Relaxed structures: KAlSiO4

The amount of N in KAlSiO4 was varied, by putting it in place of one O atom (2-fold site) in cells of 42 and 14 atoms. In each cell the atoms and the lattice relaxed.

KAlSiO4 (P63), relaxed in r2SCAN (VASP):
{"group": "P6_3", "cell": {"a": 5.151, "c": 8.78}, "sites": [["Al", "2b", "1/3", "2/3", 0.0498], ["K", "2a", 0, 0, 0.2422], ["O", "2b", "1/3", "2/3", 0.2473], ["O", "6c", 0.0146, 0.3915, 0.4898], ["Si", "2b", "1/3", "2/3", 0.4317]]}

N substituting for O (2-fold site) in KAlSiO4 (P63), 4.17% N, spin-polarized, relaxed in r2SCAN (VASP):
{"group": "P3", "cell": {"a": 8.928, "c": 8.834}, "sites": [["Al", "1a", 0, 0, 0.4579], ["Al", "1b", "1/3", "2/3", 0.4476], ["Al", "1c", "2/3", "1/3", 0.4511], ["Al", "3d", 0.0003, 0.6637, 0.9489], ["K", "3d", 0, 0.3315, 0.7572], ["K", "3d", 0.0001, 0.3347, 0.2581], ["N", "1a", 0, 0, 0.2516], ["O", "1b", "1/3", "2/3", 0.2512], ["O", "1c", "2/3", "1/3", 0.2548], ["O", "3d", 0.0764, 0.8644, 0.5197], ["O", "3d", 0.1208, 0.5898, 0.5063], ["O", "3d", 0.1975, 0.1212, 0.0001], ["O", "3d", 0.2125, 0.7437, 0.0102], ["O", "3d", 0.3443, 0.3441, 0.7528], ["O", "3d", 0.4542, 0.2562, 0.5106], ["O", "3d", 0.5459, 0.4105, 0.0141], ["Si", "1a", 0, 0, 0.0594], ["Si", "1b", "1/3", "2/3", 0.068], ["Si", "1c", "2/3", "1/3", 0.0716], ["Si", "3d", 0.336, 0.3357, 0.5697]]}

N substituting for O (2-fold site) in KAlSiO4 (P63), 4.17% N, spin-polarized, relaxed in PBEsol (VASP):
{"group": "P3", "cell": {"a": 8.94, "c": 8.86}, "sites": [["Al", "1a", 0, 0, 0.4576], ["Al", "1b", "1/3", "2/3", 0.4478], ["Al", "1c", "2/3", "1/3", 0.4516], ["Al", "3d", 0.0004, 0.6637, 0.9494], ["K", "3d", 0, 0.3315, 0.7564], ["K", "3d", 0.0001, 0.334, 0.2574], ["N", "1a", 0, 0, 0.2519], ["O", "1b", "1/3", "2/3", 0.2513], ["O", "1c", "2/3", "1/3", 0.2552], ["O", "3d", 0.0784, 0.8655, 0.5199], ["O", "3d", 0.1196, 0.5876, 0.5061], ["O", "3d", 0.1985, 0.1201, 0.0001], ["O", "3d", 0.2137, 0.7461, 0.01], ["O", "3d", 0.3447, 0.3446, 0.7531], ["O", "3d", 0.4531, 0.254, 0.5108], ["O", "3d", 0.547, 0.4127, 0.0143], ["Si", "1a", 0, 0, 0.0601], ["Si", "1b", "1/3", "2/3", 0.0678], ["Si", "1c", "2/3", "1/3", 0.0717], ["Si", "3d", 0.3361, 0.3358, 0.5696]]}

N substituting for O (2-fold site) in KAlSiO4 (P63), 12.5% N, spin-polarized, relaxed in r2SCAN (VASP):
14
Lattice="2.5783 -4.4657 0 2.5783 4.4657 0 0 0 8.9596" pbc="T T T"
Al 2.578 1.489 0.479
K 0 0 2.184
O 2.578 1.489 2.212
Si 2.578 1.489 3.833
O 3.172 0.063 4.336
O 1.047 1.687 4.336
O 3.516 2.715 4.336
Al 2.578 -1.489 4.876
K 0 0 6.64
N 2.578 -1.489 6.7
Si 2.578 -1.489 8.399
O 1.645 -2.714 8.921
O 4.107 -1.684 8.921
O 1.983 -0.067 8.921

N substituting for O (2-fold site) in KAlSiO4 (P63), 12.5% N, spin-polarized, relaxed in PBEsol (VASP):
14
Lattice="2.5825 -4.473 0 2.5825 4.473 0 0 0 8.9821" pbc="T T T"
Al 2.582 1.491 0.475
K 0 0 2.197
O 2.582 1.491 2.216
Si 2.582 1.491 3.844
O 3.192 0.062 4.346
O 1.041 1.677 4.346
O 3.515 2.733 4.346
Al 2.582 -1.491 4.892
N 2.582 -1.491 6.715
K 0 0 6.659
Si 2.582 -1.491 8.414
O 1.656 -2.732 8.943
O 4.12 -1.673 8.943
O 1.971 -0.068 8.943
